Relaxed structures: Mn2Fe2Co2GaAl

One point defect at a time was put into Mn2Fe2Co2GaAl: Mn vacancy (site 2 of 2); Co vacancy. The perfect cell has 32 atoms. Its lattice was held, and the atoms relaxed.

Mn2Fe2Co2GaAl (P-4m2), spin-polarized, relaxed in PBEsol:
{"group": "P-4m2", "cell": {"a": 3.97, "c": 5.625}, "sites": [["Al", "1d", 0, 0, 0.5], ["Co", "2g", 0, 0.5, 0.7495], ["Fe", "2g", 0, 0.5, 0.2507], ["Ga", "1b", 0.5, 0.5, 0], ["Mn", "1a", 0, 0, 0], ["Mn", "1c", 0.5, 0.5, 0.5]]}

Mn2Fe2Co2GaAl (P-4m2), spin-polarized, relaxed in r2SCAN (doubtful):
{"group": "P-4m2", "cell": {"a": 3.967, "c": 6.214}, "sites": [["Al", "1d", 0, 0, 0.5], ["Co", "2g", 0, 0.5, 0.7469], ["Fe", "2g", 0, 0.5, 0.248], ["Ga", "1b", 0.5, 0.5, 0], ["Mn", "1a", 0, 0, 0], ["Mn", "1c", 0.5, 0.5, 0.5]]}

A neutral Mn vacancy (site 2 of 2) in Mn2Fe2Co2GaAl (P-4m2), 32-atom cell, spin-polarized, relaxed in PBEsol (doubtful):
{"group": "I-4m2", "cell": {"a": 7.94, "c": 11.25}, "sites": [["Al", "8h", 0.2497, 0.2503, 0.75], ["Co", "8i", 0, 0.2446, 0.1229], ["Co", "8i", 0, 0.2509, 0.6257], ["Fe", "8i", 0, 0.2495, 0.8752], ["Fe", "8i", 0, 0.2613, 0.3692], ["Ga", "2a", 0, 0, 0], ["Ga", "2b", 0, 0, 0.5], ["Ga", "4f", 0, 0.5, 0.0008], ["Mn", "2d", 0, 0.5, 0.75], ["Mn", "4e", 0, 0, 0.2509], ["Mn", "8g", 0.2491, 0.2491, 0.5]]}

A neutral Mn vacancy (site 2 of 2) in Mn2Fe2Co2GaAl (P-4m2), 32-atom cell, spin-polarized, relaxed in r2SCAN (doubtful):
{"group": "I-4m2", "cell": {"a": 7.935, "c": 12.428}, "sites": [["Al", "8h", 0.2333, 0.2667, 0.75], ["Co", "8i", 0, 0.2532, 0.1338], ["Co", "8i", 0, 0.254, 0.6251], ["Fe", "8i", 0, 0.2413, 0.8772], ["Fe", "8i", 0, 0.3204, 0.3394], ["Ga", "2a", 0, 0, 0], ["Ga", "2b", 0, 0, 0.5], ["Ga", "4f", 0, 0.5, 0.5073], ["Mn", "2d", 0, 0.5, 0.75], ["Mn", "4e", 0, 0, 0.2641], ["Mn", "8g", 0.243, 0.243, 0.5]]}

A neutral Co vacancy in Mn2Fe2Co2GaAl (P-4m2), 32-atom cell, spin-polarized, relaxed in PBEsol (doubtful):
{"group": "Imm2", "cell": {"a": 7.94, "b": 7.94, "c": 11.25}, "sites": [["Al", "4c", 0.2376, 0, 0.506], ["Al", "4c", 0.2471, 0.5, 0.4987], ["Co", "2a", 0, 0, 0.1248], ["Co", "2b", 0, 0.5, 0.1237], ["Co", "2b", 0, 0.5, 0.6264], ["Co", "8e", 0.2486, 0.2512, 0.8753], ["Fe", "2a", 0, 0, 0.3699], ["Fe", "2a", 0, 0, 0.8807], ["Fe", "2b", 0, 0.5, 0.3761], ["Fe", "2b", 0, 0.5, 0.875], ["Fe", "8e", 0.2446, 0.2447, 0.1246], ["Ga", "4d", 0, 0.2361, 0.7428], ["Ga", "4d", 0, 0.2533, 0.2518], ["Mn", "4c", 0.2407, 0, 0.7457], ["Mn", "4c", 0.2485, 0.5, 0.7508], ["Mn", "4d", 0, 0.2421, 0.5045], ["Mn", "4d", 0, 0.2515, 0.9993]]}

A neutral Co vacancy in Mn2Fe2Co2GaAl (P-4m2), 32-atom cell, spin-polarized, relaxed in r2SCAN (doubtful):
{"group": "Imm2", "cell": {"a": 7.935, "b": 7.935, "c": 12.428}, "sites": [["Al", "4c", 0.2497, 0.5, 0.0007], ["Al", "4c", 0.2499, 0, 0.9992], ["Co", "2a", 0, 0, 0.1255], ["Co", "2b", 0, 0.5, 0.1226], ["Co", "2b", 0, 0.5, 0.6262], ["Co", "8e", 0.2493, 0.2497, 0.3768], ["Fe", "2a", 0, 0, 0.3726], ["Fe", "2a", 0, 0, 0.8742], ["Fe", "2b", 0, 0.5, 0.3737], ["Fe", "2b", 0, 0.5, 0.8743], ["Fe", "8e", 0.2433, 0.2423, 0.1249], ["Ga", "4d", 0, 0.2476, 0.7473], ["Ga", "4d", 0, 0.2508, 0.2496], ["Mn", "4c", 0.2476, 0, 0.747], ["Mn", "4c", 0.2486, 0.5, 0.7528], ["Mn", "4d", 0, 0.247, 0.5041], ["Mn", "4d", 0, 0.2494, 0.9988]]}
